Tetragonal Fe2Pt2Pd3 from first principles

This crystal was derived from Fe2Pt2Ni3 (I4/mmm; itself made from Ni by substitution) by replacing Ni by Pd.

PBE: plane-wave DFT (VASP), gave the structure
MACE-MPA-0: machine-learned potential, relaxed for itself
r2SCAN: meta-GGA DFT (VASP), at the PBE geometry

Computing times, on virtual CPUs of a shared server
Method | k-points | Work | Runs | Total CPU time
PBE (VASP) | 13×13×13 | 5 cells of 7 atoms, relaxed | 25 | 11 h
r2SCAN (VASP) | 13×13×13 | 2 cells of 7 atoms, fixed geometry | 10 | 9.7 h
This crystal was computed as one of a series. A total includes any relaxation, mostly from another method's geometry, and further runs for band edges, spin states, other properties or references, whose cells and meshes can differ.

The density of states is a broadened average over interpolated bands, and can be 20% or more from the value at the Fermi level itself. The spins were started parallel, and another order may lie lower.

The crystal is tetragonal (I4/mmm). Its primitive cell in extended XYZ format, in Å:
7
Lattice="0 -2.768 0 -2.768 0 0 1.384 -1.384 -13.307" pbc="T T T"
Fe 0 -2.768 -5.828
Fe -1.384 -1.384 -7.479
Pd -1.384 -1.384 -11.298
Pd -1.384 -1.384 0
Pd 0 -2.768 -2.009
Pt 0 -2.768 -9.235
Pt -1.384 -1.384 -4.072

Property | PBE | MACE-MPA-0 | r2SCAN
Formation energy (eV/atom) | −0.079 | −0.101 | n/a
Spin moment per atom (μB) | 1.01 | n/a | 1.11
Volume per atom (Å³) | 14.57 | 14.64 | n/a
Bulk modulus (GPa) | n/a | 174 | n/a
Density of states at E_F (states/eV per atom) | 1.31 | n/a | 1.01

It has no band gap in PBE, and the states at the Fermi level are mainly Pd d and Fe d. The force field EAM has no result, as it relaxes the parent to another structure.

At 0 K, MACE-MPA-0 finds no imaginary vibration in a supercell of 28 atoms.